HfZrTi2Ni2Ru2 (P-4m2)

HfZrTi2Ni2Ru2 was built from ZrTiMnRu (F-43m) by replacing 50% of the Zr by Hf in an ordered pattern, then replacing Mn by Ni.

We optimised the atoms and lattice with plane-wave PBEsol in our DFT code, keeping the symmetry. For comparison we relaxed it with the hybrid HSE06 (our DFT code), the machine-learned potential SevenNet-l3i5 and r2SCAN (our DFT code).

Computing times, on virtual CPUs of a shared AMD EPYC server
Method | k-points | One run
PBEsol (our DFT code) | 8×8×6 | 65 s on 1 CPU
r2SCAN (our DFT code) | 8×8×6 | 58 s on 1 CPU
r2SCAN-L (VASP) | 8×8×6 | not given
HSE06 (our DFT code) | 7×7×5 | 61 s on 6 CPUs
SevenNet-l3i5 | n/a | under 1 s on 1 CPU
PBEsol+DMFT (w2dynamics) | 10×10×6 | not given
One run is the wall time to compute the 8-atom cell from scratch, at fixed geometry with those k-points, plus any analysis of its bands, orbitals and charges, which differs between methods. DMFT's k-points and times are for primitive cells, which can have fewer atoms, and one run covers its bands and all the iterations of its loop.

The properties listed below are for a state with no moment on Ni. HSE06 tends to make a metal's bands too wide and its moments too large, so a GGA is often nearer to measurement. The density of states is a broadened average over interpolated bands, and can be 20% or more from the value at the Fermi level itself.

Tetragonal, P-4m2 (No. 115), with a = 4.403 Å, c = 6.207 Å
Ti 1d (0, 0, 1/2), 1b (1/2, 1/2, 0)
Ni 2g (0, 1/2, 0.244)
Hf 1a (0, 0, 0)
Zr 1c (1/2, 1/2, 1/2)
Ru 2g (1/2, 0, 0.249)

Formation energy (eV/atom): PBEsol gives −0.478, HSE06 gives −0.542, SevenNet-l3i5 gives −0.529, r2SCAN gives −0.505
Volume per atom (Å³): PBEsol gives 15.04, HSE06 gives 15.28, SevenNet-l3i5 gives 15.75, r2SCAN gives 15.35
Bulk modulus (GPa): PBEsol gives 187, HSE06 gives 185, r2SCAN gives 182
Density of states at E_F (states/eV per atom): PBEsol gives 0.96, HSE06 gives 0.66, r2SCAN gives 0.92
Shear modulus (GPa): PBEsol gives 41, HSE06 gives 44, r2SCAN gives 44
Debye temperature from elasticity (K): PBEsol gives 285, HSE06 gives 295, r2SCAN gives 294
Highest phonon at Γ (cm⁻¹): PBEsol gives 275, HSE06 gives 288, SevenNet-l3i5 gives 219, r2SCAN gives 277

It has no band gap in PBEsol. It has none in HSE06 either. The hybrid HSE03 in our DFT code has no result, as its electronic state failed the program's own checks. Dynamical mean-field theory (PBEsol+DMFT in w2dynamics; U = 8.5 eV and J = 0.93 eV on Ni d; U = 4.7 eV and J = 0.62 eV on Ru d; U = 3.7 eV and J = 0.57 eV on Ti d) describes the paramagnet at 600 K. Such results depend on U and J. The paramagnet is a Fermi liquid. It has a mass enhancement of 1.2 and no large unscreened d moment.

At 0 K, PBEsol finds no imaginary vibration at the zone centre, though SevenNet-l3i5 finds it unstable, with imaginary vibration at the zone centre (down to 69i cm⁻¹).